Relaxed structures: Al4As3Sb

In Al4As3Sb, one As atom in 12 (site 3 of 4) was replaced by Si or S. All runs used one cell of 32 atoms, in which the atoms and the lattice relaxed.

Al4As3Sb (Cm), relaxed in SG4 (VASP):
{"group": "Cm", "cell": {"a": 13.406, "b": 8.169, "c": 9.744, "beta": 133.42}, "sites": [["Al", "2a", 0.0719, 0.5, 0.6667], ["Al", "2a", 0.0973, 0, 0.6835], ["Al", "2a", 0.1546, 0.5, 0.3178], ["Al", "2a", 0.1635, 0, 0.3312], ["Al", "4b", 0.3334, 0.2386, 0.1597], ["Al", "4b", 0.4242, 0.2424, 0.8404], ["As", "2a", 0.2764, 0, 0.6691], ["As", "2a", 0.3491, 0, 0.3306], ["As", "4b", 0.0194, 0.2498, 0.1638], ["As", "4b", 0.1058, 0.2483, 0.8359], ["Sb", "2a", 0.267, 0.5, 0.6666], ["Sb", "2a", 0.3586, 0.5, 0.3348]]}

Si substituting for As (site 3 of 4) in Al4As3Sb (Cm), 1 in 12, relaxed in r2SCAN (our DFT code):
32
Lattice="0 -8.1195 0 0.0004 4.0597 7.121 -13.5333 0 -0.0007" pbc="T T T"
Al -6.835 -6.155 1.146
Al -0.054 -6.018 1.127
Al -0.054 -2.101 1.127
Al -6.835 -1.964 1.146
As -9.304 -6.085 1.163
As -2.535 -6.095 1.152
As -9.304 -2.035 1.163
As -2.535 -2.024 1.152
Al -10.22 -4.06 2.249
Al -3.44 0 2.256
As -12.715 -4.06 2.354
Sb -5.869 -4.06 2.371
Al -3.242 -4.06 2.386
Sb -12.65 0 2.38
Al -10.026 0 2.375
As -5.956 0 2.366
Sb -9.34 -4.06 4.723
Si -2.455 -4.06 4.715
Al -13.531 -4.06 4.753
Al -6.714 -4.06 4.846
As -9.254 0 4.754
Al -6.755 0 4.76
Sb -2.57 0 4.753
Al -13.464 0 4.864
Al -3.466 -2.188 6
As -12.663 -2.033 5.962
As -5.933 -2.026 5.974
Al -10.193 -1.94 5.986
Al -10.193 1.94 5.986
As -12.663 2.033 5.962
As -5.933 2.026 5.974
Al -3.466 2.188 6

Si substituting for As (site 3 of 4) in Al4As3Sb (Cm), 1 in 12, relaxed in PBEsol (our DFT code):
32
Lattice="0 -8.1008 0 0.0014 4.0504 7.1172 -13.4959 0 -0.0027" pbc="T T T"
Al -6.814 -6.14 1.145
As -2.532 -6.08 1.146
Al -0.056 -6.005 1.127
Al -0.056 -2.096 1.127
Al -6.814 -1.961 1.145
As -2.532 -2.021 1.146
As -9.28 -6.071 1.16
As -9.28 -2.03 1.16
Al -10.195 -4.05 2.244
Al -3.426 0 2.256
As -12.685 -4.05 2.356
Sb -5.849 -4.05 2.372
Al -3.225 -4.05 2.386
Sb -12.619 0 2.382
Al -9.997 0 2.374
As -5.937 0 2.366
Al -13.489 -4.05 4.749
Sb -9.318 -4.05 4.714
Si -2.444 -4.05 4.706
As -9.224 0 4.748
Al -6.695 -4.05 4.843
Al -6.729 0 4.754
Sb -2.572 0 4.753
Al -13.432 0 4.863
Al -3.453 -2.192 5.991
As -12.628 -2.032 5.959
As -5.916 -2.019 5.972
Al -10.162 -1.934 5.981
Al -10.162 1.934 5.981
As -12.628 2.032 5.959
As -5.916 2.019 5.972
Al -3.453 2.192 5.991

Si substituting for As (site 3 of 4) in Al4As3Sb (Cm), 1 in 12, relaxed in SG4 (VASP):
32
Lattice="0 -8.0788 0 0.002 4.0394 7.1098 -13.4782 0 -0.0038" pbc="T T T"
Al -6.807 -6.125 1.144
As -2.529 -6.064 1.139
Al -0.06 -5.988 1.125
Al -0.06 -2.091 1.125
Al -6.807 -1.953 1.144
As -2.529 -2.015 1.139
As -9.267 -6.055 1.156
As -9.267 -2.024 1.156
Al -10.187 -4.039 2.234
Al -3.423 0 2.249
As -12.671 -4.039 2.356
Sb -5.836 -4.039 2.373
Al -3.214 -4.039 2.38
Sb -12.601 0 2.385
Al -9.98 0 2.374
As -5.928 0 2.366
Al -13.469 -4.039 4.744
Sb -9.308 -4.039 4.703
Si -2.434 -4.039 4.693
As -9.206 0 4.741
Al -6.715 0 4.749
Sb -2.574 0 4.749
Al -6.685 -4.039 4.843
Al -13.419 0 4.865
Al -3.449 -2.197 5.981
As -12.61 -2.028 5.955
As -5.906 -2.012 5.969
Al -10.15 -1.924 5.976
Al -10.15 1.924 5.976
As -12.61 2.028 5.955
As -5.906 2.012 5.969
Al -3.449 2.197 5.981

S substituting for As (site 3 of 4) in Al4As3Sb (Cm), 1 in 12, relaxed in r2SCAN (our DFT code):
32
Lattice="0 -8.1576 0 -0.0002 4.0788 7.1345 -13.3928 0 0.0004" pbc="T T T"
Al -6.737 -6.179 1.14
Al -0.043 -6.063 1.132
Al -0.043 -2.095 1.132
Al -6.737 -1.979 1.14
As -9.209 -6.106 1.155
As -2.504 -6.149 1.176
As -9.209 -2.052 1.155
As -2.504 -2.009 1.176
Al -10.12 -4.079 2.243
Al -3.437 0 2.269
As -12.64 -4.079 2.354
Sb -5.784 -4.079 2.399
Al -3.164 -4.079 2.36
Sb -12.494 0 2.381
Al -9.87 0 2.375
As -5.923 0 2.367
Sb -9.271 -4.079 4.73
Al -13.372 -4.079 4.755
S -2.479 -4.079 4.793
As -9.17 0 4.772
Al -6.668 0 4.772
Sb -2.563 0 4.751
Al -6.653 -4.079 4.863
Al -13.335 0 4.852
Al -3.394 -2.139 6.033
As -12.586 -2.042 5.964
As -5.851 -2.049 5.97
Al -10.099 -1.947 5.993
Al -10.099 1.947 5.993
As -12.586 2.042 5.964
As -5.851 2.049 5.97
Al -3.394 2.139 6.033

S substituting for As (site 3 of 4) in Al4As3Sb (Cm), 1 in 12, relaxed in PBEsol (our DFT code):
32
Lattice="0 -8.1512 0 -0.0009 4.0756 7.1306 -13.3423 0 0.0018" pbc="T T T"
Al -6.709 -6.169 1.137
Al -0.038 -6.065 1.134
Al -0.038 -2.086 1.134
Al -6.709 -1.982 1.137
As -9.177 -6.098 1.152
As -2.495 -6.148 1.18
As -9.177 -2.053 1.152
As -2.495 -2.003 1.18
Al -10.089 -4.076 2.238
Al -3.44 0 2.266
As -12.603 -4.076 2.354
Sb -5.76 -4.076 2.405
Al -3.143 -4.076 2.368
Sb -12.431 0 2.386
Al -9.808 0 2.379
As -5.918 0 2.365
Sb -9.251 -4.076 4.725
Sb -2.564 0 4.743
Al -13.32 -4.076 4.755
S -2.468 -4.076 4.787
Al -13.288 0 4.848
As -9.128 0 4.774
Al -6.627 0 4.772
Al -6.638 -4.076 4.864
Al -3.376 -2.143 6.027
As -12.544 -2.04 5.962
As -5.83 -2.049 5.966
Al -10.063 -1.942 5.988
Al -10.063 1.942 5.988
As -12.544 2.04 5.962
As -5.83 2.049 5.966
Al -3.376 2.143 6.027

S substituting for As (site 3 of 4) in Al4As3Sb (Cm), 1 in 12, relaxed in SG4 (VASP):
32
Lattice="0 -8.1357 0 -0.0012 4.0679 7.1209 -13.3121 0 0.0023" pbc="T T T"
Al -6.693 -6.156 1.135
As -9.157 -6.085 1.147
Al -0.039 -6.055 1.132
As -9.157 -2.05 1.147
Al -0.039 -2.081 1.132
Al -6.693 -1.98 1.135
As -2.49 -6.138 1.18
As -2.49 -1.997 1.18
Al -10.074 -4.068 2.226
Al -3.437 0 2.26
As -12.58 -4.068 2.353
Sb -5.739 -4.068 2.407
Al -3.119 -4.068 2.37
Sb -12.396 0 2.388
Al -9.774 0 2.375
As -5.91 0 2.364
Al -13.295 -4.068 4.747
Sb -9.238 -4.068 4.712
Sb -2.565 0 4.738
S -2.459 -4.068 4.778
Al -13.26 0 4.847
As -9.103 0 4.767
Al -6.609 0 4.767
Al -6.627 -4.068 4.862
Al -3.366 -2.151 6.021
As -12.519 -2.04 5.954
As -5.815 -2.045 5.959
Al -10.043 -1.935 5.979
Al -10.043 1.935 5.979
As -12.519 2.04 5.954
As -5.815 2.045 5.959
Al -3.366 2.151 6.021

S substituting for As (site 3 of 4) in Al4As3Sb (Cm), 1 in 12, relaxed in HSE06 (our DFT code):
32
Lattice="0 -8.1594 0 -0.0048 4.0797 7.1324 -13.3973 0 0.009" pbc="T T T"
Al -6.736 -6.174 1.145
Al -0.049 -6.069 1.129
Al -0.049 -2.091 1.129
Al -6.736 -1.986 1.145
As -2.509 -6.15 1.181
As -9.215 -6.105 1.163
As -9.215 -2.054 1.163
As -2.509 -2.009 1.181
Al -10.129 -4.08 2.253
Al -3.437 0 2.276
As -12.649 -4.08 2.357
Sb -5.774 -4.08 2.399
Al -3.146 -4.08 2.37
Sb -12.506 0 2.39
Al -9.885 0 2.379
As -5.928 0 2.37
Sb -9.275 -4.08 4.735
Al -13.383 -4.08 4.754
S -2.467 -4.08 4.793
As -9.181 0 4.776
Al -6.674 0 4.776
Sb -2.571 0 4.76
Al -6.655 -4.08 4.859
Al -13.349 0 4.859
Al -3.396 -2.144 6.034
As -12.594 -2.046 5.965
Al -10.107 -1.952 5.994
As -5.858 -2.048 5.973
As -12.594 2.046 5.965
Al -10.107 1.952 5.994
As -5.858 2.048 5.973
Al -3.396 2.144 6.034
